Computed properties of Ti3Te (Cmcm)

This crystal was modelled from Ti3S (Cmcm) by replacing S by Te.

The geometry is from r2SCAN (our DFT code, 500 eV cutoff) under symmetry constraints. Values from the hybrid HSE06 (our DFT code), PBEsol (our DFT code) and the machine-learned potential PET-OMAD-S follow a separate relaxation.

Computing times, on virtual CPUs of a shared AMD EPYC server
Method | k-points | One run
r2SCAN (our DFT code) | 12×12×5 | 2 min on 1 CPU
r2SCAN (VASP) | 12×12×5 | not given
PBEsol (our DFT code) | 12×12×5 | 67 s on 1 CPU
MS-B86bl (VASP) | 12×12×5 | not given
r2SCAN+SOC (our DFT code) | 12×12×5 | 83 s on 6 CPUs
HSE06 (our DFT code) | 11×11×5 | 58 s on 12 CPUs
PET-OMAD-S | n/a | under 1 s on 1 CPU
One run is the wall time to compute the 8-atom cell from scratch, at fixed geometry with those k-points, plus any analysis of its bands, orbitals and charges, which differs between methods.

HSE06 tends to make a metal's bands too wide and its moments too large, so a GGA is often nearer to measurement. The density of states is a broadened average over interpolated bands, and can be 20% or more from the value at the Fermi level itself.

Property | r2SCAN | HSE06 | PBEsol | PET-OMAD-S
Formation energy (eV/atom) | −0.363 | −0.380 | −0.367 | −0.387
Volume per atom (Å³) | 18.49 | 18.20 | 17.94 | 17.98
Density of states within 0.4 eV of E_F (states/eV per atom) | 0.89 | 0.52 | 1.00 | n/a

It has no band gap in r2SCAN, and the states at the Fermi level are mainly Ti d. It has none in HSE06 either.

At 0 K, PET-OMAD-S finds it unstable against strain.

The crystal is orthorhombic, Cmcm (No. 63), with a = 3.525 Å, b = 9.951 Å, c = 8.433 Å. Its sites are Te 4c (0, 0.230, 1/4); Ti 4c (0, 0.053, 3/4), 8f (0, 0.628, 0.034).